Computed properties of VW2NbC4 (Cmmm)

This crystal was derived from VTa2NbC4 (Cmmm; itself made from TaC by substitution) by replacing Ta by W.

Method
Structure relaxed by r2SCAN in our DFT code. Relaxed separately: the hybrid HSE06 (our DFT code) and PBEsol (our DFT code).

Computing times, on virtual CPUs of a shared AMD EPYC server
Method | k-points | One run
r2SCAN (our DFT code) | 8×8×12 | 42 s on 1 CPU
r2SCAN (VASP) | 8×8×12 | not given
PBEsol (our DFT code) | 8×8×12 | 36 s on 1 CPU
r2SCAN+SOC (our DFT code) | 8×8×12 | 58 s on 2 CPUs
HSE06 (our DFT code) | 7×7×10 | 50 s on 4 CPUs
HSE12s (our DFT code) | 7×7×10 | 46 s on 4 CPUs
One run is the wall time to compute the 8-atom cell from scratch, at fixed geometry with those k-points, plus any analysis of its bands, orbitals and charges, which differs between methods.

The formation energy's elemental references include diamond-cubic C. HSE06 tends to make a metal's bands too wide and its moments too large, so a GGA is often nearer to measurement. The density of states is a broadened average over interpolated bands, and can be 20% or more from the value at the Fermi level itself.

Structure
The crystal is orthorhombic (Cmmm). Its primitive cell in extended XYZ format, in Å:
8
Lattice="3.0721 -4.3368 0 3.0721 4.3368 0 0 0 3.0721" pbc="T T T"
C 3.072 -2.22 0
C 1.47 0 1.536
C 4.675 0 1.536
C 3.072 2.22 0
V 0 0 0
Nb 3.072 0 0
W 1.536 -2.168 1.536
W 1.536 2.168 1.536

Properties
Formation energy (eV/atom): r2SCAN gives −0.222, HSE06 gives −0.177, PBEsol gives −0.220
Volume per atom (Å³): r2SCAN gives 10.23, HSE06 gives 10.05, PBEsol gives 10.06
Bulk modulus (GPa): PBEsol gives 358
Density of states at E_F (states/eV per atom): r2SCAN gives 0.47, HSE06 gives 0.38, PBEsol gives 0.47
Shear modulus (GPa): PBEsol gives 212
Debye temperature from elasticity (K): PBEsol gives 657

It has no band gap in r2SCAN, and the states at the Fermi level are mainly W d and V d. It has none in HSE06 or HSE12s either. The machine-learned potential PET-MAD-S 1.6 disagrees on the shear modulus, giving 144 GPa.

Stability
At 0 K, PBEsol finds no imaginary vibration at the zone centre, though the machine-learned potential PET-MAD-S 1.6 finds it unstable, with imaginary vibration at the zone centre (down to 139i cm⁻¹).